Relaxed structures: MoB2

In MoB2, one Mo atom in 8 was replaced by K, Gd or Er. All runs used one cell of 24 atoms, in which the atoms and the lattice relaxed.

MoB2 (P6/mmm), relaxed in PBEsol (our DFT code):
{"group": "P6/mmm", "cell": {"a": 3.019, "c": 3.277}, "sites": [["B", "2d", "1/3", "2/3", 0.5], ["Mo", "1a", 0, 0, 0]]}

MoB2 (P6/mmm), relaxed in HSE03 (our DFT code):
{"group": "P6/mmm", "cell": {"a": 3.01, "c": 3.295}, "sites": [["B", "2d", "1/3", "2/3", 0.5], ["Mo", "1a", 0, 0, 0]]}

K substituting for Mo in MoB2 (P6/mmm), 1 in 8, relaxed in PBEsol (our DFT code):
{"group": "P6/mmm", "cell": {"a": 6.113, "c": 6.581}, "sites": [["B", "4h", "1/3", "2/3", 0.2515], ["B", "12o", 0.1685, 0.3369, 0.2563], ["K", "1a", 0, 0, 0], ["Mo", "1b", 0, 0, 0.5], ["Mo", "3f", 0, 0.5, 0], ["Mo", "3g", 0, 0.5, 0.5]]}

K substituting for Mo in MoB2 (P6/mmm), 1 in 8, relaxed in r2SCAN (our DFT code):
{"group": "P6/mmm", "cell": {"a": 6.113, "c": 6.694}, "sites": [["B", "4h", "1/3", "2/3", 0.2518], ["B", "12o", 0.1686, 0.3372, 0.2575], ["K", "1a", 0, 0, 0], ["Mo", "1b", 0, 0, 0.5], ["Mo", "3f", 0, 0.5, 0], ["Mo", "3g", 0, 0.5, 0.5]]}

K substituting for Mo in MoB2 (P6/mmm), 1 in 8, relaxed in rMS-RPBEl (VASP):
{"group": "P6/mmm", "cell": {"a": 6.131, "c": 6.706}, "sites": [["B", "4h", "1/3", "2/3", 0.2521], ["B", "12o", 0.1686, 0.3372, 0.2569], ["K", "1a", 0, 0, 0], ["Mo", "1b", 0, 0, 0.5], ["Mo", "3f", 0, 0.5, 0], ["Mo", "3g", 0, 0.5, 0.5]]}

K substituting for Mo in MoB2 (P6/mmm), 1 in 8, relaxed in HSE06 (our DFT code):
{"group": "P6/mmm", "cell": {"a": 6.114, "c": 6.574}, "sites": [["B", "4h", "1/3", "2/3", 0.2515], ["B", "12o", 0.1685, 0.337, 0.2567], ["K", "1a", 0, 0, 0], ["Mo", "1b", 0, 0, 0.5], ["Mo", "3f", 0, 0.5, 0], ["Mo", "3g", 0, 0.5, 0.5]]}

K substituting for Mo in MoB2 (P6/mmm), 1 in 8, relaxed in HSE03 (our DFT code):
{"group": "P6/mmm", "cell": {"a": 6.115, "c": 6.584}, "sites": [["B", "4h", "1/3", "2/3", 0.2515], ["B", "12o", 0.1685, 0.337, 0.2568], ["K", "1a", 0, 0, 0], ["Mo", "1b", 0, 0, 0.5], ["Mo", "3f", 0, 0.5, 0], ["Mo", "3g", 0, 0.5, 0.5]]}

Gd substituting for Mo in MoB2 (P6/mmm), 1 in 8, spin-polarized, relaxed in PBEsol (our DFT code):
{"group": "P6/mmm", "cell": {"a": 6.092, "c": 6.663}, "sites": [["B", "4h", "1/3", "2/3", 0.2529], ["B", "12o", 0.1689, 0.3378, 0.2566], ["Gd", "1a", 0, 0, 0], ["Mo", "1b", 0, 0, 0.5], ["Mo", "3f", 0, 0.5, 0], ["Mo", "3g", 0, 0.5, 0.5]]}

Gd substituting for Mo in MoB2 (P6/mmm), 1 in 8, spin-polarized, relaxed in r2SCAN (our DFT code):
{"group": "P6/mmm", "cell": {"a": 6.097, "c": 6.766}, "sites": [["B", "4h", "1/3", "2/3", 0.2531], ["B", "12o", 0.1691, 0.3382, 0.2575], ["Gd", "1a", 0, 0, 0], ["Mo", "1b", 0, 0, 0.5], ["Mo", "3f", 0, 0.5, 0], ["Mo", "3g", 0, 0.5, 0.5]]}

Gd substituting for Mo in MoB2 (P6/mmm), 1 in 8, spin-polarized, relaxed in rMS-RPBEl (VASP):
{"group": "P6/mmm", "cell": {"a": 6.112, "c": 6.76}, "sites": [["B", "4h", "1/3", "2/3", 0.2532], ["B", "12o", 0.1689, 0.3378, 0.2564], ["Gd", "1a", 0, 0, 0], ["Mo", "1b", 0, 0, 0.5], ["Mo", "3f", 0, 0.5, 0], ["Mo", "3g", 0, 0.5, 0.5]]}

Gd substituting for Mo in MoB2 (P6/mmm), 1 in 8, spin-polarized, relaxed in HSE06 (our DFT code):
{"group": "P6/mmm", "cell": {"a": 6.079, "c": 6.718}, "sites": [["B", "4h", "1/3", "2/3", 0.2529], ["B", "12o", 0.1692, 0.3384, 0.2578], ["Gd", "1a", 0, 0, 0], ["Mo", "1b", 0, 0, 0.5], ["Mo", "3f", 0, 0.5, 0], ["Mo", "3g", 0, 0.5, 0.5]]}

Gd substituting for Mo in MoB2 (P6/mmm), 1 in 8, spin-polarized, relaxed in HSE03 (our DFT code):
{"group": "P6/mmm", "cell": {"a": 6.082, "c": 6.722}, "sites": [["B", "4h", "1/3", "2/3", 0.2529], ["B", "12o", 0.1692, 0.3384, 0.2578], ["Gd", "1a", 0, 0, 0], ["Mo", "1b", 0, 0, 0.5], ["Mo", "3f", 0, 0.5, 0], ["Mo", "3g", 0, 0.5, 0.5]]}
